K4GaB3C4 (Imm2)

K4GaB3C4 was modelled from NaBC (P63/mmc) by replacing Na by K, then replacing 25% of the B by Ga in an ordered pattern.

We optimised the atoms and lattice with plane-wave r2SCAN, keeping the symmetry. For comparison we relaxed it with the hybrid HSE06 and PBEsol.

Computing times, on virtual CPUs of a shared AMD EPYC server
Method | k-points | One run
r2SCAN | 10×10×10 | 4.6 min on 1 CPU
PBEsol | 10×10×10 | 2.6 min on 1 CPU
HSE06 | 10×10×10 | 95 s on 16 CPUs
One run is the wall time to compute the 12-atom cell from scratch, at fixed geometry with those k-points, plus any analysis of its bands, orbitals and charges, which differs between methods.

The formation energy's elemental references include diamond-cubic C. HSE06 tends to make a metal's bands too wide and its moments too large, so a GGA is often nearer to measurement. The density of states is a broadened average over interpolated bands, and can be 20% or more from the value at the Fermi level itself.

Method | Formation energy (eV/atom) | Volume per atom (Å³) | Density of states within 0.4 eV of E_F (states/eV per atom)
r2SCAN | 0.304 | 13.12 | 0.14
HSE06 | 0.445 | 13.12 | 0.11
PBEsol | 0.385 | 12.87 | 0.16

It has no band gap in r2SCAN. It has none in HSE06 either. The machine-learned potential SevenNet-l3i5 has no result, as it relaxes the crystal to another structure.

At 0 K, r2SCAN finds no imaginary vibration at the zone centre. In r2SCAN it is unstable against its elements.

data_K4GaB3C4
_symmetry_space_group_name_H-M 'Imm2'
_symmetry_Int_Tables_number 44
_cell_length_a 2.964
_cell_length_b 20.034
_cell_length_c 5.302
_cell_angle_alpha 90
_cell_angle_beta 90
_cell_angle_gamma 90
loop_
_atom_site_label
_atom_site_fract_x
_atom_site_fract_y
_atom_site_fract_z
Ga1 0.5 0 0.1598
B1 0 0 0.6659
B2 0 0.2495 0.3289
C1 0 0.2504 0.6681
C2 0 0 0.3777
C3 0 0.5 0.301
K1 0 0.3732 0.0064
K2 0 0.1318 0.9945